Relaxed structures: AlPO4

In AlPO4, one P atom in 8 was replaced by Ge, As or Sn. All runs used one cell of 48 atoms, in which the atoms and the lattice relaxed.

AlPO4 (Cmcm), relaxed in r2SCAN+D3(BJ)-ATM:
{"group": "Cmcm", "cell": {"a": 5.103, "b": 7.545, "c": 5.968}, "sites": [["Al", "4a", 0, 0, 0], ["O", "8f", 0, 0.2372, 0.0404], ["O", "8g", 0.2495, 0.4698, 0.25], ["P", "4c", 0, 0.3479, 0.25]]}

Ge substituting for P in AlPO4 (Cmcm), 1 in 8, spin-polarized, relaxed in r2SCAN:
{"group": "Fmm2", "cell": {"a": 10.27, "b": 11.947, "c": 15.259}, "sites": [["Al", "8c", 0, 0.1244, 0.3762], ["Al", "8c", 0, 0.126, 0.8781], ["Al", "16e", 0.2482, 0.1236, 0.1234], ["Ge", "4a", 0, 0, 0.6975], ["O", "8c", 0, 0.1045, 0.2581], ["O", "8c", 0, 0.1193, 0.7608], ["O", "8c", 0, 0.1451, 0.494], ["O", "8c", 0, 0.1458, 0.9942], ["O", "8d", 0.1218, 0, 0.1412], ["O", "8d", 0.1247, 0, 0.8897], ["O", "8d", 0.1256, 0, 0.3911], ["O", "8d", 0.1396, 0, 0.6329], ["O", "16e", 0.1247, 0.2499, 0.1093], ["O", "16e", 0.1269, 0.247, 0.3611], ["O", "16e", 0.2464, 0.1456, 0.7435], ["O", "16e", 0.2467, 0.1056, 0.0046], ["P", "4a", 0, 0, 0.2024], ["P", "8b", 0.25, 0.25, 0.3], ["P", "8c", 0, 0.2495, 0.5493], ["P", "8d", 0.249, 0, 0.9508]]}

Ge substituting for P in AlPO4 (Cmcm), 1 in 8, spin-polarized, relaxed in PBEsol:
{"group": "Fmm2", "cell": {"a": 10.275, "b": 11.991, "c": 15.293}, "sites": [["Al", "8c", 0, 0.1244, 0.3763], ["Al", "8c", 0, 0.126, 0.8776], ["Al", "16e", 0.2485, 0.1236, 0.1234], ["Ge", "4a", 0, 0, 0.6986], ["O", "8c", 0, 0.1051, 0.2578], ["O", "8c", 0, 0.1205, 0.7605], ["O", "8c", 0, 0.1446, 0.4943], ["O", "8c", 0, 0.1452, 0.9942], ["O", "8d", 0.1223, 0, 0.141], ["O", "8d", 0.1245, 0, 0.8894], ["O", "8d", 0.1251, 0, 0.391], ["O", "8d", 0.1395, 0, 0.6327], ["O", "16e", 0.1251, 0.2497, 0.1094], ["O", "16e", 0.1266, 0.2468, 0.3614], ["O", "16e", 0.2467, 0.1061, 0.0044], ["O", "16e", 0.2467, 0.145, 0.7437], ["P", "4a", 0, 0, 0.2024], ["P", "8b", 0.25, 0.25, 0.3], ["P", "8c", 0, 0.2497, 0.5491], ["P", "8d", 0.2491, 0, 0.9509]]}

Ge substituting for P in AlPO4 (Cmcm), 1 in 8, spin-polarized, relaxed in r2SCAN+D3(BJ)-ATM:
{"group": "Fmm2", "cell": {"a": 10.254, "b": 11.897, "c": 15.214}, "sites": [["Al", "8c", 0, 0.1244, 0.3762], ["Al", "8c", 0, 0.126, 0.878], ["Al", "16e", 0.2481, 0.1236, 0.1234], ["Ge", "4a", 0, 0, 0.6972], ["O", "8c", 0, 0.105, 0.2577], ["O", "8c", 0, 0.1199, 0.7604], ["O", "8c", 0, 0.1447, 0.4944], ["O", "8c", 0, 0.1452, 0.9946], ["O", "8d", 0.1219, 0, 0.1407], ["O", "8d", 0.1247, 0, 0.8892], ["O", "8d", 0.1255, 0, 0.3907], ["O", "8d", 0.1395, 0, 0.6325], ["O", "16e", 0.1248, 0.2498, 0.1097], ["O", "16e", 0.1268, 0.247, 0.3616], ["O", "16e", 0.2464, 0.1451, 0.7438], ["O", "16e", 0.2467, 0.1061, 0.0042], ["P", "4a", 0, 0, 0.2021], ["P", "8b", 0.25, 0.25, 0.3003], ["P", "8c", 0, 0.2496, 0.5496], ["P", "8d", 0.249, 0, 0.9505]]}

Ge substituting for P in AlPO4 (Cmcm), 1 in 8, spin-polarized, relaxed in HSE06:
{"group": "Fmm2", "cell": {"a": 10.259, "b": 11.988, "c": 15.314}, "sites": [["Al", "8c", 0, 0.1244, 0.376], ["Al", "8c", 0, 0.1259, 0.879], ["Al", "16e", 0.2476, 0.1235, 0.1234], ["Ge", "4a", 0, 0, 0.6966], ["O", "8c", 0, 0.1036, 0.259], ["O", "8c", 0, 0.1169, 0.762], ["O", "8c", 0, 0.146, 0.493], ["O", "8c", 0, 0.1466, 0.994], ["O", "8d", 0.1216, 0, 0.1423], ["O", "8d", 0.1247, 0, 0.8908], ["O", "8d", 0.126, 0, 0.3922], ["O", "8d", 0.1398, 0, 0.6333], ["O", "16e", 0.1243, 0.2497, 0.6084], ["O", "16e", 0.127, 0.2473, 0.3598], ["O", "16e", 0.2455, 0.1465, 0.7425], ["O", "16e", 0.2465, 0.1047, 0.0054], ["P", "4a", 0, 0, 0.2034], ["P", "8b", 0.25, 0.25, 0.2989], ["P", "8c", 0, 0.2492, 0.5488], ["P", "8d", 0.249, 0, 0.9516]]}

As substituting for P in AlPO4 (Cmcm), 1 in 8, relaxed in r2SCAN:
{"group": "Fmm2", "cell": {"a": 10.274, "b": 11.998, "c": 15.2}, "sites": [["Al", "8c", 0, 0.1249, 0.3752], ["Al", "8c", 0, 0.1261, 0.8774], ["Al", "16e", 0.2464, 0.1252, 0.1242], ["As", "4a", 0, 0, 0.7017], ["O", "8c", 0, 0.1041, 0.2574], ["O", "8c", 0, 0.1153, 0.7598], ["O", "8c", 0, 0.1452, 0.4933], ["O", "8c", 0, 0.1462, 0.9942], ["O", "8d", 0.1228, 0, 0.1408], ["O", "8d", 0.1248, 0, 0.8906], ["O", "8d", 0.1257, 0, 0.3911], ["O", "8d", 0.134, 0, 0.6353], ["O", "16e", 0.1245, 0.2493, 0.609], ["O", "16e", 0.1264, 0.2487, 0.3602], ["O", "16e", 0.248, 0.1046, 0.006], ["O", "16e", 0.2496, 0.1462, 0.2427], ["P", "4a", 0, 0, 0.2022], ["P", "8b", 0.25, 0.25, 0.2988], ["P", "8c", 0, 0.249, 0.5488], ["P", "8d", 0.2494, 0, 0.9511]]}

As substituting for P in AlPO4 (Cmcm), 1 in 8, relaxed in PBEsol:
{"group": "Fmm2", "cell": {"a": 10.283, "b": 12.033, "c": 15.239}, "sites": [["Al", "8c", 0, 0.125, 0.3752], ["Al", "8c", 0, 0.1261, 0.8775], ["Al", "16e", 0.2464, 0.1252, 0.1242], ["As", "4a", 0, 0, 0.7021], ["O", "8c", 0, 0.1047, 0.2573], ["O", "8c", 0, 0.1164, 0.7596], ["O", "8c", 0, 0.1446, 0.4934], ["O", "8c", 0, 0.1456, 0.9945], ["O", "8d", 0.1231, 0, 0.1405], ["O", "8d", 0.1244, 0, 0.8903], ["O", "8d", 0.1254, 0, 0.3909], ["O", "8d", 0.1342, 0, 0.6349], ["O", "16e", 0.1249, 0.2492, 0.6093], ["O", "16e", 0.1261, 0.2487, 0.3604], ["O", "16e", 0.248, 0.1052, 0.0058], ["O", "16e", 0.2496, 0.1456, 0.2429], ["P", "4a", 0, 0, 0.2023], ["P", "8b", 0.25, 0.25, 0.2986], ["P", "8c", 0, 0.249, 0.5487], ["P", "8d", 0.2494, 0, 0.9513]]}

As substituting for P in AlPO4 (Cmcm), 1 in 8, relaxed in r2SCAN+D3(BJ)-ATM:
{"group": "Fmm2", "cell": {"a": 10.261, "b": 11.945, "c": 15.153}, "sites": [["Al", "8c", 0, 0.1249, 0.3752], ["Al", "8c", 0, 0.1261, 0.8774], ["Al", "16e", 0.2464, 0.1252, 0.1242], ["As", "4a", 0, 0, 0.7014], ["O", "8c", 0, 0.1046, 0.257], ["O", "8c", 0, 0.1159, 0.7595], ["O", "8c", 0, 0.1446, 0.4937], ["O", "8c", 0, 0.1457, 0.9946], ["O", "8d", 0.1228, 0, 0.1403], ["O", "8d", 0.1247, 0, 0.89], ["O", "8d", 0.1257, 0, 0.3906], ["O", "8d", 0.134, 0, 0.6348], ["O", "16e", 0.1246, 0.2493, 0.6095], ["O", "16e", 0.1264, 0.2487, 0.3607], ["O", "16e", 0.248, 0.1052, 0.0055], ["O", "16e", 0.2496, 0.1456, 0.2431], ["P", "4a", 0, 0, 0.2018], ["P", "8b", 0.25, 0.25, 0.2991], ["P", "8c", 0, 0.249, 0.5492], ["P", "8d", 0.2494, 0, 0.9508]]}

As substituting for P in AlPO4 (Cmcm), 1 in 8, relaxed in HSE06:
{"group": "Fmm2", "cell": {"a": 10.26, "b": 12.055, "c": 15.238}, "sites": [["Al", "8c", 0, 0.125, 0.3752], ["Al", "8c", 0, 0.1261, 0.8773], ["Al", "16e", 0.2463, 0.1251, 0.1242], ["As", "4a", 0, 0, 0.7021], ["O", "8c", 0, 0.1031, 0.2583], ["O", "8c", 0, 0.1139, 0.7607], ["O", "8c", 0, 0.1462, 0.4926], ["O", "8c", 0, 0.1471, 0.9934], ["O", "8d", 0.1227, 0, 0.1418], ["O", "8d", 0.125, 0, 0.8916], ["O", "8d", 0.1259, 0, 0.3921], ["O", "8d", 0.1339, 0, 0.6363], ["O", "16e", 0.1243, 0.2494, 0.6081], ["O", "16e", 0.1266, 0.2486, 0.3591], ["O", "16e", 0.248, 0.1037, 0.0068], ["O", "16e", 0.2497, 0.1471, 0.2419], ["P", "4a", 0, 0, 0.2029], ["P", "8b", 0.25, 0.25, 0.2981], ["P", "8c", 0, 0.2491, 0.5482], ["P", "8d", 0.2494, 0, 0.9518]]}

Sn substituting for P in AlPO4 (Cmcm), 1 in 8, spin-polarized, relaxed in r2SCAN:
{"group": "Fmm2", "cell": {"a": 10.364, "b": 11.967, "c": 15.336}, "sites": [["Al", "8c", 0, 0.1241, 0.3765], ["Al", "8c", 0, 0.1278, 0.8808], ["Al", "16e", 0.2426, 0.1235, 0.122], ["O", "8c", 0, 0.1043, 0.259], ["O", "8c", 0, 0.1334, 0.7655], ["O", "8c", 0, 0.1442, 0.4943], ["O", "8c", 0, 0.1466, 0.9954], ["O", "8d", 0.1191, 0, 0.1417], ["O", "8d", 0.1237, 0, 0.889], ["O", "8d", 0.1262, 0, 0.3918], ["O", "8d", 0.1508, 0, 0.6274], ["O", "16e", 0.1243, 0.2493, 0.6087], ["O", "16e", 0.1289, 0.2444, 0.3624], ["O", "16e", 0.2436, 0.1061, 0.0029], ["O", "16e", 0.2456, 0.1463, 0.7427], ["P", "4a", 0, 0, 0.2038], ["P", "8b", 0.25, 0.25, 0.3003], ["P", "8c", 0, 0.2483, 0.5496], ["P", "8d", 0.248, 0, 0.95], ["Sn", "4a", 0, 0, 0.6986]]}

Sn substituting for P in AlPO4 (Cmcm), 1 in 8, spin-polarized, relaxed in PBEsol:
{"group": "Fmm2", "cell": {"a": 10.362, "b": 12.004, "c": 15.373}, "sites": [["Al", "8c", 0, 0.124, 0.3764], ["Al", "8c", 0, 0.128, 0.8806], ["Al", "16e", 0.2433, 0.1236, 0.122], ["O", "8c", 0, 0.1049, 0.2587], ["O", "8c", 0, 0.1349, 0.7652], ["O", "8c", 0, 0.1437, 0.4944], ["O", "8c", 0, 0.146, 0.9956], ["O", "8d", 0.1197, 0, 0.1415], ["O", "8d", 0.1235, 0, 0.8888], ["O", "8d", 0.1257, 0, 0.3915], ["O", "8d", 0.15, 0, 0.6271], ["O", "16e", 0.1248, 0.2492, 0.6089], ["O", "16e", 0.1287, 0.2441, 0.3628], ["O", "16e", 0.2437, 0.1066, 0.0028], ["O", "16e", 0.2456, 0.1457, 0.7429], ["P", "4a", 0, 0, 0.2037], ["P", "8b", 0.25, 0.25, 0.3002], ["P", "8c", 0, 0.2482, 0.5494], ["P", "8d", 0.2481, 0, 0.9502], ["Sn", "4a", 0, 0, 0.7001]]}

Sn substituting for P in AlPO4 (Cmcm), 1 in 8, spin-polarized, relaxed in r2SCAN+D3(BJ)-ATM:
{"group": "Fmm2", "cell": {"a": 10.347, "b": 11.915, "c": 15.288}, "sites": [["Al", "8c", 0, 0.124, 0.3765], ["Al", "8c", 0, 0.1281, 0.8807], ["Al", "16e", 0.2427, 0.1236, 0.122], ["O", "8c", 0, 0.1048, 0.2586], ["O", "8c", 0, 0.1343, 0.765], ["O", "8c", 0, 0.1437, 0.4947], ["O", "8c", 0, 0.1461, 0.9958], ["O", "8d", 0.1191, 0, 0.1412], ["O", "8d", 0.1237, 0, 0.8884], ["O", "8d", 0.1261, 0, 0.3913], ["O", "8d", 0.1507, 0, 0.627], ["O", "16e", 0.1244, 0.2492, 0.6092], ["O", "16e", 0.1289, 0.2445, 0.363], ["O", "16e", 0.2436, 0.1066, 0.0025], ["O", "16e", 0.2457, 0.1458, 0.7431], ["P", "4a", 0, 0, 0.2034], ["P", "8b", 0.25, 0.25, 0.3006], ["P", "8c", 0, 0.2482, 0.5499], ["P", "8d", 0.248, 0, 0.9497], ["Sn", "4a", 0, 0, 0.6985]]}

Sn substituting for P in AlPO4 (Cmcm), 1 in 8, spin-polarized, relaxed in HSE06:
{"group": "Fmm2", "cell": {"a": 10.357, "b": 12.007, "c": 15.391}, "sites": [["Al", "8c", 0, 0.1245, 0.3763], ["Al", "8c", 0, 0.1271, 0.8817], ["Al", "16e", 0.2418, 0.1233, 0.1222], ["O", "8c", 0, 0.1034, 0.2599], ["O", "8c", 0, 0.1303, 0.7668], ["O", "8c", 0, 0.1455, 0.4934], ["O", "8c", 0, 0.1471, 0.9951], ["O", "8d", 0.1188, 0, 0.1428], ["O", "8d", 0.1239, 0, 0.8903], ["O", "8d", 0.1265, 0, 0.3929], ["O", "8d", 0.1513, 0, 0.628], ["O", "16e", 0.1238, 0.2494, 0.6079], ["O", "16e", 0.129, 0.2445, 0.3608], ["O", "16e", 0.2435, 0.1052, 0.0038], ["O", "16e", 0.2449, 0.1471, 0.7416], ["P", "4a", 0, 0, 0.2047], ["P", "8b", 0.25, 0.25, 0.2991], ["P", "8c", 0, 0.2484, 0.549], ["P", "8d", 0.2482, 0, 0.9509], ["Sn", "4a", 0, 0, 0.6975]]}
